Relaxed structures: Cs2S

In Cs2S, every S atom was replaced by Se or Te. Each began in the structure of Cs2S, and the atoms and the lattice relaxed within its symmetry.

Cs2S (Fm-3m), relaxed in r2SCAN (VASP):
{"group": "Fm-3m", "cell": {"a": 8.168}, "sites": [["Cs", "8c", 0.25, 0.25, 0.25], ["S", "4a", 0, 0, 0]]}

Cs2S (Fm-3m), relaxed in PBEsol (VASP):
{"group": "Fm-3m", "cell": {"a": 8.02}, "sites": [["Cs", "8c", 0.25, 0.25, 0.25], ["S", "4a", 0, 0, 0]]}

Cs2S (Fm-3m), relaxed in GAM (VASP):
{"group": "Fm-3m", "cell": {"a": 8.326}, "sites": [["Cs", "8c", 0.25, 0.25, 0.25], ["S", "4a", 0, 0, 0]]}

Cs2S (Fm-3m), relaxed in rSCAN (GPAW):
{"group": "Fm-3m", "cell": {"a": 8.161}, "sites": [["Cs", "8c", 0.25, 0.25, 0.25], ["S", "4a", 0, 0, 0]]}

Cs2Se (Fm-3m), relaxed in r2SCAN (VASP):
{"group": "Fm-3m", "cell": {"a": 8.45}, "sites": [["Cs", "8c", 0.25, 0.25, 0.25], ["Se", "4a", 0, 0, 0]]}

Cs2Se (Fm-3m), relaxed in GAM (VASP):
{"group": "Fm-3m", "cell": {"a": 8.669}, "sites": [["Cs", "8c", 0.25, 0.25, 0.25], ["Se", "4a", 0, 0, 0]]}

Cs2Se (Fm-3m), relaxed in rSCAN (GPAW):
{"group": "Fm-3m", "cell": {"a": 8.449}, "sites": [["Cs", "8c", 0.25, 0.25, 0.25], ["Se", "4a", 0, 0, 0]]}

Cs2Te (Fm-3m), relaxed in r2SCAN (VASP):
{"group": "Fm-3m", "cell": {"a": 8.969}, "sites": [["Cs", "8c", 0.25, 0.25, 0.25], ["Te", "4a", 0, 0, 0]]}

Cs2Te (Fm-3m), relaxed in GAM (VASP):
{"group": "Fm-3m", "cell": {"a": 9.174}, "sites": [["Cs", "8c", 0.25, 0.25, 0.25], ["Te", "4a", 0, 0, 0]]}

Cs2Te (Fm-3m), relaxed in rSCAN (GPAW):
{"group": "Fm-3m", "cell": {"a": 8.972}, "sites": [["Cs", "8c", 0.25, 0.25, 0.25], ["Te", "4a", 0, 0, 0]]}

Cs2Se (Fm-3m), held on the lattice of Cs2S, relaxed in r2SCAN (VASP):
{"group": "Fm-3m", "cell": {"a": 8.168}, "sites": [["Cs", "8c", 0.25, 0.25, 0.25], ["Se", "4a", 0, 0, 0]]}

Cs2Se (Fm-3m), held on the lattice of Cs2S, relaxed in PBEsol (VASP):
{"group": "Fm-3m", "cell": {"a": 8.02}, "sites": [["Cs", "8c", 0.25, 0.25, 0.25], ["Se", "4a", 0, 0, 0]]}

Cs2Se (Fm-3m), held on the lattice of Cs2S, relaxed in GAM (VASP):
{"group": "Fm-3m", "cell": {"a": 8.326}, "sites": [["Cs", "8c", 0.25, 0.25, 0.25], ["Se", "4a", 0, 0, 0]]}

Cs2Se (Fm-3m), held on the lattice of Cs2S, relaxed in rSCAN (GPAW):
{"group": "Fm-3m", "cell": {"a": 8.161}, "sites": [["Cs", "8c", 0.25, 0.25, 0.25], ["Se", "4a", 0, 0, 0]]}
